RuNiGeSi (P21)

The starting structure is that of CoSi (P2_13), with Co replaced by equal parts of Ru and Ni and half of the Si replaced by Ge in one ordered arrangement.

Method
PBE: plane-wave DFT (VASP), gave the structure
SevenNet-l3i5: machine-learned potential, relaxed for itself

Computing times, on virtual CPUs of a shared server
Method | k-points | One run
PBE (VASP) | 5×5×5 | 2.3 min on 1 CPU
SevenNet-l3i5 | n/a | under 1 s on 1 CPU
One run is the wall time to compute the 8-atom cell from scratch, at fixed geometry with those k-points, plus any analysis of its bands, orbitals and charges, which differs between methods.

The properties listed below are for a state with no moment on Ni.

Structure
Monoclinic, P21 (No. 4), with a = 4.681 Å, b = 4.682 Å, c = 4.765 Å, β = 90.4°
Si 2a (0.154, 0.345, 0.420)
Ni 2a (0.139, 0.138, 0.884)
Ge 2a (0.673, 0.155, 0.097)
Ru 2a (0.344, 0.862, 0.381)

Stability
At 0 K, PBE finds no imaginary vibration at the zone centre.

Properties
Method | Formation energy (eV/atom) | Volume per atom (Å³) | Bulk modulus (GPa) | Highest TO phonon at Γ (cm⁻¹)
PBE | −0.421 | 13.05 | 177 | 364
SevenNet-l3i5 | −0.451 | 13.09 | 174 | 355

It has no band gap in PBE.